Relaxed structures: Cu3Ga

Films of Cu3Ga with (0001) faces were cut to different thicknesses. Each has the bulk's composition, and bare surfaces. The in-plane lattice was held at the bulk's, and all atoms relaxed.

Cu3Ga (P63/mmc), relaxed in PBE (Quantum ESPRESSO):
{"group": "P6_3/mmc", "cell": {"a": 5.238, "c": 4.235}, "sites": [["Cu", "6h", 0.1652, 0.3304, 0.25], ["Ga", "2d", "1/3", "2/3", 0.75]]}

Cu3Ga (P63/mmc), relaxed in PW91 (SIESTA):
{"group": "P6_3/mmc", "cell": {"a": 5.257, "c": 4.245}, "sites": [["Cu", "6h", 0.1641, 0.3282, 0.25], ["Ga", "2d", "1/3", "2/3", 0.75]]}

The (0001) surface of Cu3Ga (P63/mmc), 4.3 Å film, relaxed in PBE (Quantum ESPRESSO):
8
Lattice="5.2419 0 0 -2.6209 4.5396 0 0 0 15.1252" pbc="T T F"
Ga 2.621 1.513 6.351
Cu 0 1.508 6.496
Cu -1.315 3.786 6.496
Cu 1.315 3.786 6.496
Cu 1.306 0.754 8.629
Cu 3.936 0.754 8.629
Cu 2.621 3.032 8.629
Ga 0 3.026 8.774

The (0001) surface of Cu3Ga (P63/mmc), 4.3 Å film, relaxed in PW91 (SIESTA):
8
Lattice="5.257 0 0 -2.6285 4.5527 0 0 0 15.1252" pbc="T T F"
Ga 2.629 1.518 6.316
Cu 0 1.511 6.505
Cu -1.32 3.797 6.505
Cu 1.32 3.797 6.505
Cu 1.308 0.755 8.621
Cu 3.949 0.755 8.621
Cu 2.628 3.042 8.621
Ga 0 3.035 8.81

The (0001) surface of Cu3Ga (P63/mmc), 6.4 Å film, relaxed in PBE (Quantum ESPRESSO):
12
Lattice="5.2419 0 0 -2.6209 4.5396 0 0 0 17.2504" pbc="T T F"
Ga 2.621 1.513 6.269
Cu 0 1.508 6.497
Cu -1.315 3.786 6.497
Cu 1.315 3.786 6.497
Cu 1.311 0.757 8.625
Cu 3.93 0.757 8.625
Ga 0 3.026 8.625
Cu 2.621 3.025 8.625
Cu 0 1.508 10.753
Cu -1.315 3.786 10.753
Cu 1.315 3.786 10.753
Ga 2.621 1.513 10.981

The (0001) surface of Cu3Ga (P63/mmc), 6.4 Å film, relaxed in PW91 (SIESTA):
12
Lattice="5.257 0 0 -2.6285 4.5527 0 0 0 17.2504" pbc="T T F"
Ga 2.629 1.518 6.264
Cu 0 1.506 6.5
Cu -1.324 3.8 6.5
Cu 1.324 3.8 6.5
Cu 1.309 0.756 8.625
Cu 3.948 0.756 8.625
Ga 0 3.035 8.625
Cu 2.629 3.041 8.625
Cu 0 1.506 10.75
Cu -1.324 3.8 10.75
Cu 1.324 3.8 10.75
Ga 2.629 1.518 10.986

The (0001) surface of Cu3Ga (P63/mmc), 8.5 Å film, relaxed in PBE (Quantum ESPRESSO):
16
Lattice="5.2419 0 0 -2.6209 4.5396 0 0 0 19.3755" pbc="T T F"
Ga 2.621 1.513 6.275
Cu 0 1.509 6.49
Cu -1.314 3.785 6.49
Cu 1.314 3.785 6.49
Cu 1.305 0.753 8.617
Cu 3.937 0.753 8.617
Ga 0 3.026 8.607
Cu 2.621 3.033 8.617
Cu 0 1.507 10.759
Ga 2.621 1.513 10.768
Cu -1.316 3.786 10.759
Cu 1.316 3.786 10.759
Cu 1.306 0.754 12.886
Cu 3.935 0.754 12.886
Cu 2.621 3.031 12.886
Ga 0 3.026 13.101

The (0001) surface of Cu3Ga (P63/mmc), 8.5 Å film, relaxed in PW91 (SIESTA):
16
Lattice="5.257 0 0 -2.6285 4.5527 0 0 0 19.3755" pbc="T T F"
Ga 2.629 1.518 6.273
Cu 0 1.511 6.501
Cu -1.32 3.797 6.501
Cu 1.32 3.797 6.501
Cu 1.298 0.749 8.612
Cu 3.959 0.749 8.612
Ga 0 3.035 8.629
Cu 2.628 3.054 8.612
Ga 2.629 1.518 10.747
Cu 0 1.498 10.764
Cu -1.331 3.803 10.764
Cu 1.331 3.803 10.764
Cu 1.309 0.756 12.875
Cu 3.948 0.756 12.875
Cu 2.629 3.041 12.875
Ga 0 3.035 13.103
